Relaxed structures: CdSO4

In CdSO4, every O atom was replaced by Se or Te. Each began in the structure of CdSO4, and the atoms and the lattice relaxed within its symmetry.

CdSSe4 (Pmn21), unstable to distortion according to a learned potential, relaxed in PBE (CP2K):
{"group": "Pmn2_1", "cell": {"a": 7.73, "b": 7.859, "c": 7.143}, "sites": [["Cd", "2a", 0, 0.5634, 0.2688], ["S", "2a", 0, 0.7032, 0.7606], ["Se", "2a", 0, 0.4031, 0.7935], ["Se", "2a", 0, 0.8312, 0.029], ["Se", "4b", 0.2263, 0.3522, 0.0219]]}

CdSTe4 (Pmn21), unstable to distortion according to a learned potential, relaxed in PBEsol (VASP):
{"group": "Pmn2_1", "cell": {"a": 8.281, "b": 7.879, "c": 5.685}, "sites": [["Cd", "2a", 0, 0.3259, 0.3458], ["S", "2a", 0, 0.5803, 0.6898], ["Te", "2a", 0, 0.0774, 0.7259], ["Te", "2a", 0, 0.6588, 0.1075], ["Te", "4b", 0.2485, 0.78, 0.5133]]}

CdSTe4 (Pmn21), unstable to distortion according to a learned potential, relaxed in PBE (CP2K):
{"group": "Pmn2_1", "cell": {"a": 8.496, "b": 8.288, "c": 5.78}, "sites": [["Cd", "2a", 0, 0.3402, 0.3326], ["S", "2a", 0, 0.5944, 0.6944], ["Te", "2a", 0, 0.1015, 0.7235], ["Te", "2a", 0, 0.662, 0.1103], ["Te", "4b", 0.2482, 0.784, 0.5174]]}
